Relaxed structures: VSnSSe3

In a sheet of VSnSSe3, every V atom was replaced by Zr, Nb or Ta. Each began in the structure of VSnSSe3, and the atoms and the in-plane lattice relaxed within its symmetry.

A sheet of VSnSSe3, spin-polarized, relaxed in PBE (VASP):
6
Lattice="6.612 0 0 0 3.5449 0 0 0 16.0619" pbc="T T F"
Se 2.382 0 6.546
Se 5.164 1.772 6.475
Sn 0.041 0 7.902
V 3.254 1.772 8.224
S 1.294 1.772 9.397
Se 4.395 0 9.566

A sheet of ZrSnSSe3, relaxed in PBE (VASP):
6
Lattice="6.6791 0 0 0 3.7757 0 0 0 16.1892" pbc="T T F"
Se 2.366 0 6.539
Se 5.446 1.888 6.501
Sn 0.047 0 7.947
Zr 3.282 1.888 8.32
S 1.051 1.888 9.504
Se 4.506 0 9.757

A sheet of NbSnSSe3, relaxed in PBE (VASP):
6
Lattice="6.7321 0 0 0 3.694 0 0 0 16.1652" pbc="T T F"
Se 5.301 1.847 6.502
Se 2.434 0 6.623
Sn 0.006 0 7.845
Nb 3.298 1.847 8.376
S 1.235 1.847 9.446
Se 4.557 0 9.705

A sheet of TaSnSSe3, relaxed in PBE (VASP):
6
Lattice="6.7432 0 0 0 3.6991 0 0 0 16.1652" pbc="T T F"
Se 5.325 1.85 6.513
Se 2.426 0 6.607
Sn 0.008 0 7.892
Ta 3.309 1.85 8.32
S 1.274 1.85 9.468
Se 4.516 0 9.697

A sheet of NbSnSSe3, held on the lattice of VSnSSe3, relaxed in PBE (VASP):
6
Lattice="6.6117 0 0 0 3.5455 0 0 0 16.0619" pbc="T T F"
Se 5.214 1.773 6.401
Se 2.354 0 6.493
Sn 0.016 0 7.837
Nb 3.258 1.773 8.26
S 1.209 1.773 9.429
Se 4.479 0 9.69
